Computed properties of Li6Cl4IBr (Cmmm)

Li6Cl4IBr was derived from Li3Cl2Br (I4/mmm; itself made from LiCl by substitution) by replacing 50% of the Br by I in an ordered pattern.

The geometry is from PBEsol (GPAW, 450 eV cutoff) under symmetry constraints. Single-point runs followed with G0W0@PBE (VASP). Values from the machine-learned potential PET-OMat-S follow a separate relaxation.

Computing times, on virtual CPUs of a shared Intel Xeon server
Method | k-points | One run
PBEsol (GPAW) | 5×5×5 | 91 s on 2 CPUs
r2SCAN+D3(BJ) (GPAW) | 5×5×5 | 2.3 min on 4 CPUs
PBE0 (VASP) | 3×3×3 | not given
G0W0@PBE (VASP) | 2×2×2 | not given
PET-OMat-S | n/a | under 1 s on 1 CPU
One run is the wall time to compute the 12-atom cell from scratch, at fixed geometry with those k-points, plus any analysis of its bands, orbitals and charges, which differs between methods.

A machine-learned potential finds that this structure, once disturbed, distorts and gains at least 29 meV per atom. The G0W0@PBE gap is rough, as its k-mesh is coarse. Spin-orbit coupling is left out of the properties listed below, though the crystal holds I. The formation energy's elemental references include the Br2 molecule and the I2 molecule.

The crystal is orthorhombic (Cmmm). Its primitive cell in POSCAR format:
Li6Cl4IBr
1.0
-3.7828 3.7828 0
-3.7871 -3.7871 0
-1.8935 -1.8935 7.89
Li Cl I Br
6 4 1 1
Direct
0.5 0.8277 0.3446
0 0.3202 0.3595
0 0 0
0.5 0.5 0
0 0.6798 0.6405
0.5 0.1723 0.6554
0.5 0.6711 0.6578
0 0.1684 0.6632
0 0.8316 0.3368
0.5 0.3289 0.3422
0 0.5 0
0.5 0 0

Method | Band gap (eV) | Formation energy (eV/atom) | Volume per atom (Å³) | Bulk modulus (GPa)
PBEsol | 5.00 | −1.729 | 18.84 | 31
G0W0@PBE | 7.38 | n/a | n/a | n/a
PET-OMat-S | n/a | −1.765 | 19.72 | n/a

In PBEsol the gap is indirect; the valence edge is mainly I p and Br p; the conduction edge is mainly Li s and Cl s.

At 0 K, PBEsol finds it unstable, with imaginary vibration at the zone centre (down to 46i cm⁻¹), though local-orbital LDA in the program SIESTA finds no imaginary vibration at the zone centre.